Relaxed structures: Fe6Co2Pd3Ni

The amount of Cr in Fe6Co2Pd3Ni was varied, by putting it in place of one Fe atom (site 3 of 6) in cells of 24 and 12 atoms. In each cell the atoms and the lattice relaxed.

Cr substituting for Fe (site 3 of 6) in Fe6Co2Pd3Ni (P4mm), 8.33% Cr, spin-polarized, relaxed in PBEsol (doubtful):
24
Lattice="-2.6282 2.6282 0 -2.6282 -2.6282 0 2.6282 0 20.9204" pbc="T T T"
Pd -1.314 -1.314 1.584
Pd -1.314 1.314 1.584
Fe -2.628 0 3.474
Fe 0 0 3.474
Ni -1.314 -1.314 5.113
Ni -1.314 1.314 5.113
Fe -2.628 0 6.77
Fe 0 0 6.773
Pd -1.314 -1.314 8.663
Pd -1.314 1.314 8.663
Fe -2.628 0 10.548
Fe 0 0 10.527
Pd -1.314 -1.314 12.431
Pd -1.314 1.314 12.431
Cr 0 0 14.311
Fe -2.628 0 14.363
Co -1.314 -1.314 15.931
Co -1.314 1.314 15.931
Fe -2.628 0 17.502
Fe 0 0 17.517
Co -1.314 -1.314 19.018
Co -1.314 1.314 19.018
Fe -2.628 0 20.614
Fe 0 0 20.612

Cr substituting for Fe (site 3 of 6) in Fe6Co2Pd3Ni (P4mm), 16.7% Cr, spin-polarized, relaxed in PBEsol:
12
Lattice="2.6178 0 0 0 2.6178 0 0 0 20.9862" pbc="T T T"
Pd 1.309 1.309 1.588
Fe 0 0 3.486
Ni 1.309 1.309 5.131
Fe 0 0 6.795
Pd 1.309 1.309 8.695
Fe 0 0 10.574
Pd 1.309 1.309 12.489
Cr 0 0 14.39
Co 1.309 1.309 15.956
Fe 0 0 17.551
Co 1.309 1.309 19.074
Fe 0 0 20.679
